Relaxed structures: Ti2CN

One point defect at a time was put into Ti2CN: Ti vacancy (next to 3 C and 3 N); Ti vacancy (next to 6 N). The perfect cell has 32 atoms. Its lattice was held, and the atoms relaxed.

A neutral Ti vacancy (next to 3 C and 3 N) in Ti2CN (R-3m), 32-atom cell, relaxed in PBEsol (VASP):
{"group": "R3m", "cell": {"a": 6.013, "c": 29.462}, "sites": [["C", "3a", 0, 0, 0.1243], ["C", "3a", 0, 0, 0.8761], ["C", "9b", 0.0002, 0.5001, 0.1237], ["C", "9b", 0.1692, 0.3384, 0.2088], ["N", "3a", 0, 0, 0.373], ["N", "3a", 0, 0, 0.6253], ["N", "9b", 0.0029, 0.5014, 0.3739], ["N", "9b", 0.0107, 0.5054, 0.6289], ["Ti", "3a", 0, 0, 0.0001], ["Ti", "3a", 0, 0, 0.4996], ["Ti", "3a", 0, 0, 0.7504], ["Ti", "9b", 0.0005, 0.5002, 0.7505], ["Ti", "9b", 0.0038, 0.5019, 0.249], ["Ti", "9b", 0.0077, 0.5038, 0.9975], ["Ti", "9b", 0.1685, 0.337, 0.8348]]}

A neutral Ti vacancy (next to 6 N) in Ti2CN (R-3m), 32-atom cell, relaxed in PBEsol (VASP):
{"group": "R-3m", "cell": {"a": 6.013, "c": 29.462}, "sites": [["C", "6c", 0, 0, 0.3767], ["C", "18h", 0.0021, 0.501, 0.6241], ["N", "6c", 0, 0, 0.1267], ["N", "18h", 0.0131, 0.5066, 0.875], ["Ti", "3a", 0, 0, 0], ["Ti", "6c", 0, 0, 0.2507], ["Ti", "9d", 0, 0.5, 0.5], ["Ti", "9e", 0, 0.5, 0], ["Ti", "18h", 0.0053, 0.5026, 0.2482]]}
